Relaxed structures: HZn2PO5

In HZn2PO5, a fraction x of the P atoms was replaced by As. Every composition used one cell of 18 atoms with 2 of these sites, and the atoms and the lattice relaxed.

HZn2PO5 (P-1), relaxed in r2SCAN (VASP):
{"group": "P-1", "cell": {"a": 5.534, "b": 5.688, "c": 6.478, "alpha": 77.38, "beta": 77.19, "gamma": 87.04}, "sites": [["H", "2i", 0.4323, 0.9073, 0.8248], ["O", "2i", 0.0297, 0.2479, 0.5127], ["O", "2i", 0.0585, 0.6133, 0.1344], ["O", "2i", 0.2268, 0.0083, 0.1497], ["O", "2i", 0.3592, 0.8894, 0.7052], ["O", "2i", 0.4006, 0.6202, 0.3332], ["P", "2i", 0.1647, 0.7505, 0.2753], ["Zn", "2i", 0.0262, 0.7376, 0.8113], ["Zn", "2i", 0.3867, 0.2489, 0.5058]]}

HZn2PO5 (P-1), relaxed in LDA (Quantum ESPRESSO):
{"group": "P-1", "cell": {"a": 5.411, "b": 5.604, "c": 6.42, "alpha": 77.4, "beta": 76.78, "gamma": 87.18}, "sites": [["H", "2i", 0.4491, 0.9124, 0.8239], ["O", "2i", 0.0276, 0.2474, 0.5086], ["O", "2i", 0.0539, 0.614, 0.134], ["O", "2i", 0.2361, 0.0126, 0.1471], ["O", "2i", 0.3612, 0.8926, 0.7065], ["O", "2i", 0.4103, 0.616, 0.3282], ["P", "2i", 0.1686, 0.7502, 0.2745], ["Zn", "2i", 0.0277, 0.7388, 0.8127], ["Zn", "2i", 0.3867, 0.2474, 0.5067]]}

HZn2PO5 (P-1), relaxed in PBE (SIESTA):
{"group": "P-1", "cell": {"a": 5.535, "b": 5.725, "c": 6.559, "alpha": 77.61, "beta": 77.14, "gamma": 86.47}, "sites": [["H", "2i", 0.4491, 0.9099, 0.8196], ["O", "2i", 0.0218, 0.2468, 0.5087], ["O", "2i", 0.0446, 0.6133, 0.1371], ["O", "2i", 0.2361, 0.0054, 0.1454], ["O", "2i", 0.365, 0.8939, 0.7036], ["O", "2i", 0.412, 0.6079, 0.3229], ["P", "2i", 0.1685, 0.7461, 0.2741], ["Zn", "2i", 0.0319, 0.7447, 0.8121], ["Zn", "2i", 0.3815, 0.2464, 0.5151]]}

H2Zn4AsPO10 (P1), relaxed in r2SCAN (VASP):
18
Lattice="5.5791 -0.0094 0.0623 0.2566 5.754 0.0602 1.4691 1.3753 6.3047" pbc="T T T"
O 0.722 3.729 0.893
O 1.485 0.26 0.992
H 3.471 0.775 1.176
Zn 5.821 1.773 1.268
P 1.51 4.701 1.8
O 4.054 1.056 1.907
O 2.872 4.061 2.169
O 1.019 2.066 3.147
Zn 2.971 2.144 3.169
O 6.29 4.932 3.172
Zn 4.314 5.02 3.168
O 4.283 3.162 4.267
O 3.262 6.104 4.489
As 5.764 2.418 4.65
Zn 1.564 5.37 5.183
H 3.868 6.318 5.226
O 6.712 3.457 5.604
O 5.763 6.735 5.564

H2Zn4AsPO10 (P1), relaxed in LDA (Quantum ESPRESSO):
18
Lattice="5.4373 -0.0209 0.0941 0.2383 5.6668 0.0722 1.4652 1.3635 6.2666" pbc="T T T"
O 0.677 3.679 0.892
O 1.511 0.278 0.985
H 3.263 0.739 1.209
Zn 5.664 1.725 1.278
P 1.496 4.624 1.798
O 3.936 1.021 1.905
O 2.856 3.968 2.142
O 0.989 2.022 3.095
Zn 2.915 2.111 3.176
O 6.156 4.848 3.217
Zn 4.212 4.958 3.18
O 4.132 3.158 4.306
O 3.206 6.039 4.492
As 5.618 2.383 4.653
Zn 1.552 5.304 5.176
H 3.889 6.239 5.211
O 6.619 3.392 5.602
O 5.576 6.597 5.578

H2Zn4AsPO10 (P1), relaxed in PBE (SIESTA):
18
Lattice="5.5902 0.0205 0.0753 0.2884 5.7889 0.0381 1.4931 1.3656 6.381" pbc="T T T"
O 0.683 3.751 0.901
O 1.545 0.243 0.986
H 3.405 0.78 1.226
Zn 5.815 1.767 1.276
P 1.564 4.7 1.799
O 4.046 1.054 1.942
O 2.955 4.013 2.122
O 0.995 2.045 3.15
O 6.385 4.986 3.239
Zn 4.373 5.067 3.154
Zn 2.975 2.168 3.259
O 4.262 3.277 4.386
O 3.33 6.18 4.517
As 5.775 2.471 4.718
Zn 1.628 5.419 5.219
H 3.98 6.377 5.253
O 6.85 3.477 5.651
O 5.779 6.8 5.651

HZn2AsO5 (P-1), relaxed in r2SCAN (VASP):
{"group": "P-1", "cell": {"a": 5.624, "b": 5.819, "c": 6.746, "alpha": 76.62, "beta": 75.8, "gamma": 88.02}, "sites": [["As", "2i", 0.1703, 0.754, 0.2748], ["H", "2i", 0.4271, 0.9061, 0.8122], ["O", "2i", 0.0443, 0.2526, 0.4948], ["O", "2i", 0.0552, 0.6121, 0.1238], ["O", "2i", 0.2416, 0.0364, 0.1411], ["O", "2i", 0.3522, 0.8916, 0.6991], ["O", "2i", 0.4255, 0.6162, 0.3325], ["Zn", "2i", 0.0208, 0.7335, 0.8138], ["Zn", "2i", 0.3926, 0.2489, 0.4994]]}

HZn2AsO5 (P-1), relaxed in LDA (Quantum ESPRESSO):
{"group": "P-1", "cell": {"a": 5.478, "b": 5.73, "c": 6.71, "alpha": 76.33, "beta": 75.49, "gamma": 88.33}, "sites": [["As", "2i", 0.1746, 0.7526, 0.2739], ["H", "2i", 0.4516, 0.9067, 0.8088], ["O", "2i", 0.0433, 0.2535, 0.4893], ["O", "2i", 0.0457, 0.6138, 0.1234], ["O", "2i", 0.2541, 0.0436, 0.1396], ["O", "2i", 0.3562, 0.8945, 0.7004], ["O", "2i", 0.4396, 0.6105, 0.3254], ["Zn", "2i", 0.0224, 0.7357, 0.8147], ["Zn", "2i", 0.394, 0.2472, 0.5013]]}

HZn2AsO5 (P-1), relaxed in PBE (SIESTA):
{"group": "P-1", "cell": {"a": 5.648, "b": 5.85, "c": 6.83, "alpha": 76.97, "beta": 75.57, "gamma": 87.38}, "sites": [["As", "2i", 0.1741, 0.7492, 0.2738], ["H", "2i", 0.4407, 0.909, 0.8078], ["O", "2i", 0.0387, 0.6127, 0.1264], ["O", "2i", 0.04, 0.2522, 0.4895], ["O", "2i", 0.2512, 0.0346, 0.1372], ["O", "2i", 0.3561, 0.8975, 0.6977], ["O", "2i", 0.439, 0.6041, 0.3217], ["Zn", "2i", 0.0252, 0.74, 0.8135], ["Zn", "2i", 0.3889, 0.2479, 0.5067]]}
